Relaxed structures: Ir8Pt

One point defect at a time was put into Ir8Pt: Ir vacancy (next to 11 Ir and 1 Pt); O interstitial. The perfect cell has 27 atoms. Its lattice was held, and the atoms relaxed.

Ir8Pt (I4/mmm), relaxed in r2SCAN+D3(BJ):
{"group": "I4/mmm", "cell": {"a": 8.153, "c": 3.838}, "sites": [["Ir", "8h", 0.1697, 0.1697, 0.5], ["Ir", "8i", 0, 0.3359, 0], ["Pt", "2a", 0, 0, 0]]}

A neutral Ir vacancy (next to 11 Ir and 1 Pt) in Ir8Pt (I4/mmm), 27-atom cell, relaxed in r2SCAN:
{"group": "Imm2", "cell": {"a": 8.182, "b": 11.554, "c": 8.182}, "sites": [["Ir", "2a", 0, 0, 0.6551], ["Ir", "4c", 0.1661, 0.5, 0.503], ["Ir", "4c", 0.1735, 0.5, 0.1678], ["Ir", "4c", 0.1777, 0.5, 0.8307], ["Ir", "4d", 0, 0.3313, 0.3365], ["Ir", "4d", 0, 0.3322, 0.6656], ["Ir", "8e", 0.1615, 0.163, 0.4963], ["Ir", "8e", 0.1672, 0.1665, 0.8308], ["Ir", "8e", 0.1673, 0.1659, 0.1716], ["Pt", "2a", 0, 0, 0.0095], ["Pt", "4d", 0, 0.3339, 0.999]]}

A neutral Ir vacancy (next to 11 Ir and 1 Pt) in Ir8Pt (I4/mmm), 27-atom cell, relaxed in PBEsol:
{"group": "Imm2", "cell": {"a": 8.149, "b": 11.514, "c": 8.149}, "sites": [["Ir", "2a", 0, 0, 0.6563], ["Ir", "4c", 0.1661, 0.5, 0.5026], ["Ir", "4c", 0.1727, 0.5, 0.1677], ["Ir", "4c", 0.1765, 0.5, 0.8307], ["Ir", "4d", 0, 0.3315, 0.3362], ["Ir", "4d", 0, 0.3323, 0.6656], ["Ir", "8e", 0.1619, 0.1634, 0.4967], ["Ir", "8e", 0.1673, 0.1665, 0.8311], ["Ir", "8e", 0.1674, 0.166, 0.1711], ["Pt", "2a", 0, 0, 0.0085], ["Pt", "4d", 0, 0.3339, 0.9992]]}

A neutral Ir vacancy (next to 11 Ir and 1 Pt) in Ir8Pt (I4/mmm), 27-atom cell, relaxed in r2SCAN+D3(BJ):
{"group": "Imm2", "cell": {"a": 8.153, "b": 11.514, "c": 8.153}, "sites": [["Ir", "2a", 0, 0, 0.6551], ["Ir", "4c", 0.1661, 0.5, 0.5029], ["Ir", "4c", 0.1732, 0.5, 0.1677], ["Ir", "4c", 0.1776, 0.5, 0.8307], ["Ir", "4d", 0, 0.3314, 0.3364], ["Ir", "4d", 0, 0.3322, 0.6657], ["Ir", "8e", 0.1615, 0.163, 0.4962], ["Ir", "8e", 0.1671, 0.1658, 0.1715], ["Ir", "8e", 0.1671, 0.1665, 0.8309], ["Pt", "2a", 0, 0, 0.0096], ["Pt", "4d", 0, 0.3339, 0.999]]}

A neutral O interstitial in Ir8Pt (I4/mmm), 27-atom cell, relaxed in r2SCAN:
28
Lattice="4.0911 -4.0911 5.7771 4.0911 4.0911 -5.7771 -4.0911 4.0911 5.7771" pbc="T T T"
Ir 1.342 1.394 -1.889
Pt 4.052 4.093 -1.889
Ir 1.351 6.8 -1.886
Ir 2.699 -0.006 0.032
Ir 5.383 0.001 0.036
Pt 8.137 0.008 0.032
Ir 2.659 2.699 0.023
Ir 2.662 5.489 0.029
Ir 0.135 2.742 0.171
Ir 5.207 2.709 0.183
Ir 1.272 4.116 1.949
Ir 6.749 -1.387 1.96
Ir 4.043 -1.343 1.963
Ir 4.069 1.32 1.971
Ir 1.351 1.398 1.96
Ir 6.745 1.395 1.965
Pt 4.042 4.089 1.96
Ir 1.348 6.792 1.956
Ir 2.695 0.182 3.749
Ir 2.662 5.254 3.737
Ir 5.39 0 3.893
Ir -0.053 2.746 3.888
Ir 2.652 2.706 3.897
Ir -0.046 5.43 3.884
O 2.663 -1.381 4.849
Ir 4.044 1.346 5.805
Ir 1.347 1.389 5.809
Ir 2.701 -0.001 7.735

A neutral O interstitial in Ir8Pt (I4/mmm), 27-atom cell, relaxed in PBEsol:
28
Lattice="4.0746 -4.0746 5.7568 4.0746 4.0746 -5.7568 -4.0746 4.0746 5.7568" pbc="T T T"
Ir 4.029 1.335 -1.885
Ir 1.335 1.386 -1.883
Pt 4.035 4.075 -1.882
Ir 1.342 6.773 -1.879
Ir 2.688 -0.006 0.032
Ir 5.363 0.001 0.035
Pt 8.103 0.007 0.032
Ir 2.649 2.69 0.025
Ir 2.652 5.464 0.029
Ir 0.133 2.73 0.169
Ir 5.189 2.701 0.181
Ir 1.271 4.097 1.944
Ir 1.34 6.767 1.949
Ir 6.724 -1.379 1.953
Ir 4.027 -1.339 1.956
Ir 4.05 1.318 1.962
Ir 1.343 1.39 1.953
Ir 6.72 1.387 1.957
Pt 4.025 4.072 1.953
Ir 2.683 0.179 3.738
Ir 2.654 5.236 3.726
Ir 5.369 0 3.878
Ir -0.053 2.734 3.874
Ir 2.643 2.696 3.881
O 2.653 -1.375 4.832
Ir 4.028 1.341 5.785
Ir 1.339 1.382 5.79
Ir 2.688 0 7.707

A neutral O interstitial in Ir8Pt (I4/mmm), 27-atom cell, relaxed in r2SCAN+D3(BJ):
28
Lattice="4.0763 -4.0763 5.7568 4.0763 4.0763 -5.7568 -4.0763 4.0763 5.7568" pbc="T T T"
Ir 4.031 1.335 -1.886
Ir 1.336 1.388 -1.882
Pt 4.037 4.078 -1.882
Ir 1.345 6.777 -1.879
Ir 2.689 -0.006 0.032
Ir 5.364 0.001 0.036
Pt 8.107 0.008 0.032
Ir 2.649 2.69 0.024
Ir 2.653 5.468 0.029
Ir 0.134 2.732 0.17
Ir 5.189 2.7 0.182
Ir 1.269 4.101 1.943
Ir 1.342 6.769 1.949
Ir 6.725 -1.38 1.953
Ir 4.028 -1.339 1.956
Ir 4.054 1.316 1.964
Ir 1.344 1.391 1.953
Ir 6.722 1.389 1.957
Pt 4.027 4.074 1.953
Ir 2.685 0.18 3.737
Ir 2.653 5.236 3.725
Ir 5.371 0 3.879
Ir -0.052 2.736 3.875
Ir 2.644 2.696 3.883
O 2.653 -1.376 4.832
Ir 4.029 1.341 5.784
Ir 1.341 1.383 5.789
Ir 2.691 -0.001 7.707
